Monoclinic In3Al2As2NP2 from first principles

This crystal was derived from In3Al2N3P2 (Cm; itself made from InN by substitution) by replacing 66.7% of the N by As in an ordered pattern.

r2SCAN: meta-GGA DFT (our DFT code), gave the structure
HSE06: hybrid DFT (our DFT code), relaxed for itself
PBEsol: plane-wave DFT (our DFT code), relaxed for itself

Computing times, on virtual CPUs of a shared AMD EPYC server
Method | k-points | One run
r2SCAN (our DFT code) | 9×7×9 | 3.2 min on 2 CPUs
PBEsol (our DFT code) | 9×7×9 | 4 min on 1 CPU
TASK (VASP) | 9×7×9 | not given
HSE06 (our DFT code) | 9×7×9 | 2.1 min on 16 CPUs
One run is the wall time to compute the 10-atom cell from scratch, at fixed geometry with those k-points, plus any analysis of its bands, orbitals and charges, which differs between methods.

The formation energy's elemental references include orthorhombic P. The density of states is a broadened average over interpolated bands, and can be 20% or more from the value at the Fermi level itself.

data_In3Al2As2NP2
_symmetry_space_group_name_H-M 'Cm'
_symmetry_Int_Tables_number 8
_cell_length_a 20.589
_cell_length_b 3.989
_cell_length_c 5.521
_cell_angle_alpha 90
_cell_angle_beta 105.27
_cell_angle_gamma 90
loop_
_atom_site_label
_atom_site_fract_x
_atom_site_fract_y
_atom_site_fract_z
N1 0.4998 0 0.2891
As1 0.3155 0 0.0771
As2 0.0915 0 0.8186
Al1 0.4223 0 0.4114
Al2 0.5802 0 0.5512
P1 0.9083 0 0.6368
P2 0.6857 0 0.4454
In1 0.9975 0 0.0639
In2 0.7987 0 0.7697
In3 0.2005 0 0.1868

Property | Method and value
Band gap (eV) | r2SCAN gives 0.06, HSE06 gives 0.35, PBEsol gives 0.00
Formation energy (eV/atom) | r2SCAN gives −0.472, HSE06 gives −0.417, PBEsol gives −0.315
Volume per atom (Å³) | r2SCAN gives 21.87, HSE06 gives 21.80, PBEsol gives 21.66
Density of states within 0.4 eV of E_F (states/eV per atom) | PBEsol gives 0.03

At 0 K, r2SCAN finds no imaginary vibration at the zone centre. Its r2SCAN energy of mixing from In3Al2N3P2 and In3Al2As3P2 in the Cm structure is +5 meV/atom.